Relaxed structures: In

Films of In with (10-11) faces were cut to different thicknesses. Each has the bulk's composition, and bare surfaces. The in-plane lattice was held at the bulk's, and all atoms relaxed.

The (10-11) surface of In (R-3m), 5.8 Å film, relaxed in PBE (Quantum ESPRESSO):
2
Lattice="3.2626 -0.0522 0 -1.2855 2.9991 0 0 0 15.8804" pbc="T T F"
In 1.462 1.156 6.507
In 3.016 0.113 9.373

The (10-11) surface of In (R-3m), 8.6 Å film, relaxed in PBE (Quantum ESPRESSO):
3
Lattice="3.2626 -0.0522 0 -1.2855 2.9991 0 0 0 18.7609" pbc="T T F"
In 1.256 1.294 6.607
In 2.864 0.215 9.38
In -0.075 2.187 12.154

The (10-11) surface of In (R-3m), 11.5 Å film, relaxed in PBE (Quantum ESPRESSO):
4
Lattice="3.2626 -0.0522 0 -1.2855 2.9991 0 0 0 21.6413" pbc="T T F"
In 1.114 1.389 6.645
In 2.711 0.318 9.439
In -0.28 2.324 12.202
In 1.317 1.253 14.996

The (10-11) surface of In (R-3m), 14.4 Å film, relaxed in PBE (Quantum ESPRESSO):
5
Lattice="3.2626 -0.0522 0 -1.2855 2.9991 0 0 0 24.5217" pbc="T T F"
In 1.305 1.261 6.57
In 2.777 0.274 9.396
In -0.433 2.427 12.261
In 0.904 1.53 15.125
In 2.377 0.542 17.951
